Relaxed structures: PdAl2

Films of PdAl2 with (110) faces were cut to different thicknesses. Each has the bulk's composition, and bare surfaces. The in-plane lattice was held at the bulk's, and all atoms relaxed.

The (110) surface of PdAl2 (Fm-3m), 6.2 Å film, relaxed in r2SCAN:
9
Lattice="4.1738 0 0 0 5.9026 0 0 0 17.1643" pbc="T T F"
Pd 2.087 2.951 6.524
Al 0 1.521 6.6
Al 0 4.382 6.6
Pd 0 0 8.582
Al 2.087 1.493 8.582
Al 2.087 4.41 8.582
Al 0 1.521 10.564
Pd 2.087 2.951 10.64
Al 0 4.382 10.564

The (110) surface of PdAl2 (Fm-3m), 6.2 Å film, relaxed in PBEsol:
9
Lattice="4.1635 0 0 0 5.8881 0 0 0 17.1643" pbc="T T F"
Pd 2.082 2.944 6.527
Al 0 1.51 6.59
Al 0 4.378 6.59
Pd 0 0 8.582
Al 2.082 1.49 8.582
Al 2.082 4.398 8.582
Al 0 1.51 10.575
Pd 2.082 2.944 10.637
Al 0 4.378 10.575

The (110) surface of PdAl2 (Fm-3m), 10.4 Å film, relaxed in r2SCAN:
15
Lattice="4.1738 0 0 0 5.9026 0 0 0 21.3285" pbc="T T F"
Pd 2.087 2.951 6.52
Al 0 1.541 6.618
Al 0 4.362 6.618
Pd 0 0 8.576
Al 2.087 1.485 8.581
Al 2.087 4.417 8.581
Al 0 1.472 10.664
Pd 2.087 2.951 10.664
Al 0 4.43 10.664
Al 2.087 1.485 12.748
Al 2.087 4.417 12.748
Pd 0 0 12.753
Al 0 1.541 14.711
Al 0 4.362 14.711
Pd 2.087 2.951 14.808

The (110) surface of PdAl2 (Fm-3m), 10.4 Å film, relaxed in PBEsol:
15
Lattice="4.1635 0 0 0 5.8881 0 0 0 21.3285" pbc="T T F"
Pd 2.082 2.944 6.525
Al 0 1.529 6.605
Al 0 4.359 6.605
Pd 0 0 8.581
Al 2.082 1.484 8.584
Al 2.082 4.404 8.584
Al 0 1.467 10.664
Pd 2.082 2.944 10.664
Al 0 4.421 10.664
Pd 0 0 12.748
Al 2.082 1.484 12.745
Al 2.082 4.404 12.745
Al 0 1.529 14.724
Al 0 4.359 14.724
Pd 2.082 2.944 14.804

The (110) surface of PdAl2 (Fm-3m), 14.6 Å film, relaxed in r2SCAN:
21
Lattice="4.1738 0 0 0 5.9026 0 0 0 25.4928" pbc="T T F"
Pd 2.087 2.951 6.537
Al 0 1.542 6.609
Al 0 4.36 6.609
Pd 0 0 8.554
Al 2.087 1.486 8.593
Al 2.087 4.416 8.593
Al 0 1.459 10.651
Pd 2.087 2.951 10.688
Al 0 4.443 10.651
Pd 0 0 12.746
Al 2.087 1.453 12.746
Al 2.087 4.45 12.746
Al 0 1.459 14.842
Pd 2.087 2.951 14.805
Al 0 4.443 14.842
Pd 0 0 16.939
Al 2.087 1.486 16.9
Al 2.087 4.416 16.9
Al 0 1.542 18.883
Al 0 4.36 18.883
Pd 2.087 2.951 18.955

The (110) surface of PdAl2 (Fm-3m), 14.6 Å film, relaxed in PBEsol:
21
Lattice="4.1635 0 0 0 5.8881 0 0 0 25.4928" pbc="T T F"
Pd 2.082 2.944 6.546
Al 0 1.53 6.604
Al 0 4.358 6.604
Pd 0 0 8.567
Al 2.082 1.484 8.597
Al 2.082 4.404 8.597
Al 0 1.457 10.657
Pd 2.082 2.944 10.686
Al 0 4.431 10.657
Pd 0 0 12.746
Al 2.082 1.455 12.746
Al 2.082 4.433 12.746
Al 0 1.457 14.836
Pd 2.082 2.944 14.807
Al 0 4.431 14.836
Pd 0 0 16.926
Al 2.082 1.484 16.895
Al 2.082 4.404 16.895
Al 0 1.53 18.889
Pd 2.082 2.944 18.947
Al 0 4.358 18.889

The (110) surface of PdAl2 (Fm-3m), 18.7 Å film, relaxed in r2SCAN:
27
Lattice="4.1738 0 0 0 5.9026 0 0 0 29.657" pbc="T T F"
Pd 2.087 2.951 6.533
Al 0 1.553 6.62
Al 0 4.35 6.62
Pd 0 0 8.548
Al 2.087 1.486 8.593
Al 2.087 4.416 8.593
Al 0 1.471 10.646
Al 0 4.432 10.646
Pd 2.087 2.951 10.687
Pd 0 0 12.731
Al 2.087 1.463 12.751
Al 2.087 4.44 12.751
Al 0 1.46 14.829
Pd 2.087 2.951 14.829
Al 0 4.443 14.829
Pd 0 0 16.926
Al 2.087 1.463 16.906
Al 2.087 4.44 16.906
Al 0 1.471 19.011
Pd 2.087 2.951 18.97
Al 0 4.432 19.011
Pd 0 0 21.109
Al 2.087 1.486 21.064
Al 2.087 4.416 21.064
Al 0 1.553 23.037
Al 0 4.35 23.037
Pd 2.087 2.951 23.124

The (110) surface of PdAl2 (Fm-3m), 18.7 Å film, relaxed in PBEsol:
27
Lattice="4.1635 0 0 0 5.8881 0 0 0 29.657" pbc="T T F"
Al 0 1.542 6.624
Pd 2.082 2.944 6.552
Al 0 4.346 6.624
Pd 0 0 8.568
Al 2.082 1.483 8.608
Al 2.082 4.405 8.608
Al 0 1.467 10.659
Pd 2.082 2.944 10.697
Al 0 4.421 10.659
Pd 0 0 12.738
Al 2.082 1.46 12.757
Al 2.082 4.428 12.757
Al 0 1.46 14.829
Pd 2.082 2.944 14.829
Al 0 4.428 14.829
Pd 0 0 16.919
Al 2.082 1.46 16.9
Al 2.082 4.428 16.9
Al 0 1.467 18.998
Pd 2.082 2.944 18.96
Al 0 4.421 18.998
Al 2.082 1.483 21.05
Al 2.082 4.405 21.05
Pd 0 0 21.089
Al 0 1.542 23.033
Al 0 4.346 23.033
Pd 2.082 2.944 23.105
